Relaxed structures: Sr2PdNi3As4

One point defect at a time was put into Sr2PdNi3As4: Ni vacancy (4-fold site); As interstitial. The perfect cell has 30 atoms. Its lattice was held, and the atoms relaxed.

Sr2PdNi3As4 (P-4m2), relaxed in PBEsol:
{"group": "P-4m2", "cell": {"a": 4.234, "c": 9.657}, "sites": [["As", "1c", 0.5, 0.5, 0.5], ["As", "1d", 0, 0, 0.5], ["As", "2g", 0, 0.5, 0.8619], ["Ni", "1a", 0, 0, 0], ["Ni", "2g", 0, 0.5, 0.615], ["Pd", "1b", 0.5, 0.5, 0], ["Sr", "2g", 0, 0.5, 0.2531]]}

A neutral Ni vacancy (4-fold site) in Sr2PdNi3As4 (P-4m2), 30-atom cell, relaxed in r2SCAN:
{"group": "C222", "cell": {"a": 6.062, "b": 18.185, "c": 9.695}, "sites": [["As", "2c", 0, 0.5, 0.5], ["As", "2d", 0, 0, 0.5], ["As", "4h", 0, 0.1659, 0.5], ["As", "4h", 0, 0.3329, 0.5], ["As", "4k", 0.25, 0.25, 0.86], ["As", "8l", 0.2276, 0.4093, 0.1394], ["Ni", "4g", 0, 0.3295, 0], ["Ni", "4k", 0.25, 0.25, 0.612], ["Ni", "8l", 0.2462, 0.4162, 0.3872], ["Pd", "2b", 0, 0.5, 0], ["Pd", "4g", 0, 0.1687, 0], ["Sr", "4k", 0.25, 0.25, 0.2559], ["Sr", "8l", 0.2383, 0.0807, 0.7541]]}

A neutral Ni vacancy (4-fold site) in Sr2PdNi3As4 (P-4m2), 30-atom cell, relaxed in PBEsol:
{"group": "C222", "cell": {"a": 5.988, "b": 17.964, "c": 9.657}, "sites": [["As", "2c", 0, 0.5, 0.5], ["As", "2d", 0, 0, 0.5], ["As", "4h", 0, 0.1661, 0.5], ["As", "4h", 0, 0.3332, 0.5], ["As", "4k", 0.25, 0.25, 0.8594], ["As", "8l", 0.2294, 0.4097, 0.1384], ["Ni", "4g", 0, 0.3291, 0], ["Ni", "4k", 0.25, 0.25, 0.614], ["Ni", "8l", 0.2475, 0.4165, 0.3842], ["Pd", "2b", 0, 0.5, 0], ["Pd", "4g", 0, 0.1686, 0], ["Sr", "4k", 0.25, 0.25, 0.2562], ["Sr", "8l", 0.24, 0.0811, 0.753]]}

A neutral As interstitial in Sr2PdNi3As4 (P-4m2), 30-atom cell, relaxed in r2SCAN:
31
Lattice="-4.2861 4.2861 0 -4.2861 -8.5723 0 0 0 9.6949" pbc="T T T"
Ni -8.38 -4.283 0.039
Pd -2.098 -2.173 0.025
Ni -4.288 -4.305 0.065
Pd -6.614 -2.23 0.055
As -3.028 0.229 0.096
As -6.337 -4.246 1.442
As -2.379 -4.251 1.502
As -1.502 -0.256 1.757
Sr -4.26 -2.051 2.492
Sr -4.049 1.884 2.515
Sr -4.228 -6.397 2.563
Ni -6.374 -4.284 3.79
Ni -6.401 0.022 3.815
Ni -2.033 -0.049 3.937
As -6.352 -6.414 4.889
As -8.454 -4.277 4.894
As -4.261 -4.266 4.882
As -2.098 -2.179 4.911
As -6.368 -2.118 4.872
As -4.259 -0.014 4.909
Ni -4.226 -6.411 5.953
Ni -4.256 -2.14 5.992
Ni -4.23 2.17 5.954
Sr -2.111 0.038 7.097
Sr -2.142 -4.256 7.202
Sr -6.38 -4.244 7.203
As -4.266 -6.456 8.306
As -4.311 2.401 8.278
As -4.331 -2.261 8.385
Pd -6.341 -6.142 9.59
Ni -5.085 -0.338 9.659

A neutral As interstitial in Sr2PdNi3As4 (P-4m2), 30-atom cell, relaxed in PBEsol:
31
Lattice="-4.2341 4.2341 0 -4.2341 -8.4682 0 0 0 9.6573" pbc="T T T"
Ni -8.304 -4.212 0.043
Pd -2.103 -2.143 0.035
Ni -4.232 -4.223 0.054
Pd -6.493 -2.178 0.059
As -2.942 0.224 0.101
As -6.27 -4.182 1.44
As -2.342 -4.216 1.486
As -1.45 -0.291 1.785
Sr -4.212 -2.023 2.475
Sr -3.972 1.833 2.507
Sr -4.187 -6.317 2.554
Ni -6.303 -4.238 3.757
Ni -6.317 0.015 3.773
Ni -2.024 -0.048 3.924
As -6.298 -2.105 4.846
As -6.281 -6.336 4.882
As -8.357 -4.238 4.882
As -4.211 -4.215 4.853
As -2.078 -2.161 4.891
As -4.213 -0.024 4.9
Ni -4.176 -6.339 5.946
Ni -4.213 -2.12 5.99
Ni -4.186 2.126 5.962
Sr -2.148 -4.213 7.147
Sr -2.08 0.025 7.071
Sr -6.311 -4.204 7.179
As -4.197 -6.381 8.271
As -4.292 -2.197 8.35
As -4.267 2.3 8.282
Ni -5.027 -0.201 9.539
Pd -6.237 -6.051 9.554
